Relaxed structures: SnSiC2

Films of SnSiC2 with (10-10) faces were cut to different thicknesses. Each has the bulk's composition, and bare surfaces. Indices refer to the conventional cell of the ordered crystal (P63mc). The in-plane lattice was held at the bulk's, and all atoms relaxed.

The (10-10) surface of SnSiC2 (P63mc), 5.8 Å film, relaxed in PBE (VASP):
16
Lattice="3.3416 0 0 0 11.0452 0 0 0 17.8232" pbc="T T F"
C 0 8.056 6.515
Si 0 6.374 6.969
Sn 1.671 9.084 7.177
C 1.671 5.598 7.429
Sn 1.671 3.447 7.507
C 1.671 0.087 7.669
Si 0 0.672 8.263
C 0 2.555 8.36
C 1.671 8.078 9.464
Si 1.671 6.194 9.56
C 0 5.61 10.154
Sn 0 8.97 10.316
C 0 0.076 10.394
Sn 0 3.562 10.646
Si 1.671 0.851 10.855
C 1.671 2.534 11.308

The (10-10) surface of SnSiC2 (P63mc), 8.7 Å film, relaxed in PBE (VASP):
24
Lattice="3.3416 0 0 0 11.0452 0 0 0 20.7171" pbc="T T F"
C 0 8.039 6.485
Si 0 6.372 6.982
Sn 1.671 9.061 7.217
Sn 1.671 3.312 7.325
C 1.671 5.584 7.541
C 1.671 0.097 7.758
C 0 2.576 8.408
Si 0 0.682 8.469
C 1.671 8.151 9.345
Si 1.671 6.274 9.45
C 0 5.697 10.307
Sn 0 9.013 10.328
C 0 0.175 10.41
Sn 0 3.491 10.389
Si 1.671 0.751 11.267
C 1.671 2.628 11.372
Si 0 6.204 12.249
C 0 8.098 12.309
C 1.671 5.62 12.959
C 1.671 0.061 13.176
Sn 1.671 8.835 13.393
Sn 1.671 3.538 13.5
Si 0 0.849 13.735
C 0 2.516 14.232

The (10-10) surface of SnSiC2 (P63mc), 11.6 Å film, relaxed in PBE (VASP):
32
Lattice="3.3416 0 0 0 11.0452 0 0 0 23.6111" pbc="T T F"
C 0 8 6.469
Si 0 6.343 7
Sn 1.671 9.023 7.207
Sn 1.671 3.273 7.289
C 1.671 5.562 7.596
C 1.671 0.074 7.767
C 0 2.559 8.402
Si 0 0.673 8.494
C 1.671 8.147 9.318
Si 1.671 6.285 9.48
Sn 0 3.497 10.328
Sn 0 9.017 10.3
C 0 0.185 10.437
C 0 5.709 10.39
Si 1.671 0.762 11.331
C 1.671 2.64 11.328
Si 0 6.285 12.28
C 0 8.162 12.283
C 1.671 0.186 13.221
C 1.671 5.708 13.174
Sn 1.671 3.494 13.311
Sn 1.671 9.02 13.283
Si 0 0.762 14.131
C 0 2.624 14.293
Si 1.671 6.196 15.117
C 1.671 8.082 15.209
C 0 5.597 15.844
C 0 0.04 16.015
Sn 0 8.796 16.322
Sn 0 3.501 16.404
Si 1.671 0.821 16.611
C 1.671 2.477 17.142

The (10-10) surface of SnSiC2 (P63mc), 14.5 Å film, relaxed in PBE (VASP):
40
Lattice="3.3416 0 0 0 11.0452 0 0 0 26.505" pbc="T T F"
C 0 7.975 6.467
Si 0 6.322 7.009
Sn 1.671 8.999 7.204
Sn 1.671 3.256 7.288
C 1.671 5.544 7.617
C 1.671 0.05 7.776
C 0 2.54 8.394
Si 0 0.654 8.502
C 1.671 8.134 9.311
Si 1.671 6.276 9.499
Sn 0 3.488 10.309
Sn 0 9.007 10.287
C 0 5.699 10.421
C 0 0.178 10.456
C 1.671 2.634 11.309
Si 1.671 0.755 11.357
Si 0 6.298 12.307
C 0 8.168 12.267
C 1.671 5.724 13.241
Sn 1.671 9.031 13.247
C 1.671 0.201 13.264
Sn 1.671 3.509 13.258
Si 0 0.775 14.198
C 0 2.646 14.238
Si 1.671 6.278 15.148
C 1.671 8.157 15.196
C 0 5.701 16.049
C 0 0.177 16.084
Sn 0 3.485 16.218
Sn 0 9.011 16.196
Si 1.671 0.754 17.006
C 1.671 2.611 17.194
Si 0 6.176 18.003
C 0 8.062 18.111
C 1.671 5.573 18.729
C 1.671 0.022 18.888
Sn 1.671 8.778 19.217
Sn 1.671 3.476 19.301
Si 0 0.8 19.496
C 0 2.452 20.038
